Computed properties of SrLaAl4 (F-43m)

This crystal was derived from CaLaAl4 (F-43m) by replacing Ca by Sr.

r2SCAN: meta-GGA DFT (our DFT code), gave the structure
HSE06: hybrid DFT (our DFT code), relaxed for itself

Computing times, on virtual CPUs of a shared AMD EPYC server
Method | k-points | One run
r2SCAN (our DFT code) | 8×8×8 | 25 s on 1 CPU
SCAN (VASP) | 8×8×8 | not given
MS-B86bl (VASP) | 8×8×8 | not given
HSE06 (our DFT code) | 7×7×7 | 37 s on 4 CPUs
One run is the wall time to compute the 6-atom cell from scratch, at fixed geometry with those k-points, plus any analysis of its bands, orbitals and charges, which differs between methods.

The plasma energy is the unscreened one, from the bands' slopes on the Fermi surface, which was sampled on a fine grid of its own, and not on the k-mesh. It is not the plasmon's energy, which is shifted by transitions between bands. Among metals that have been measured, Drude fits to optical data mostly come within 10% of such values for simple and noble metals. They are up to about 40% lower for transition metals and their compounds, and lower still for strongly correlated ones. The resistivity is only the part that phonons cause in a perfect, ordered crystal, by the Boltzmann equation with harmonic phonons and no thermal expansion. In tests, half of 74 compounds measured 1.1 to 2 times r2SCAN's value, or 1.2 to 2.1 times PBEsol's, in part from their defects. A quarter measured more, carbides often several times as much, and a few about a third less than was computed. HSE06 tends to make a metal's bands too wide and its moments too large, so a GGA is often nearer to measurement.

data_SrLaAl4
_symmetry_space_group_name_H-M 'F-43m'
_symmetry_Int_Tables_number 216
_cell_length_a 8.181
_cell_length_b 8.181
_cell_length_c 8.181
_cell_angle_alpha 90
_cell_angle_beta 90
_cell_angle_gamma 90
loop_
_atom_site_label
_atom_site_fract_x
_atom_site_fract_y
_atom_site_fract_z
Al1 0.1245 0.1245 0.6245
Sr1 0 0 0
La1 0.25 0.25 0.25

Method | Formation energy (eV/atom) | Volume per atom (Å³) | Resistivity from phonons at 300 K (mean over directions), in μΩ cm | Drude plasma energy (mean over directions), in eV
r2SCAN | −0.411 | 22.81 | 34.6 | 3.89
HSE06 | −0.406 | 22.96 | n/a | n/a

It has no band gap in r2SCAN, and the states at the Fermi level are mainly Al p and La d. It has none in HSE06 either.

At 0 K, r2SCAN finds no imaginary vibration in a supercell of 48 atoms.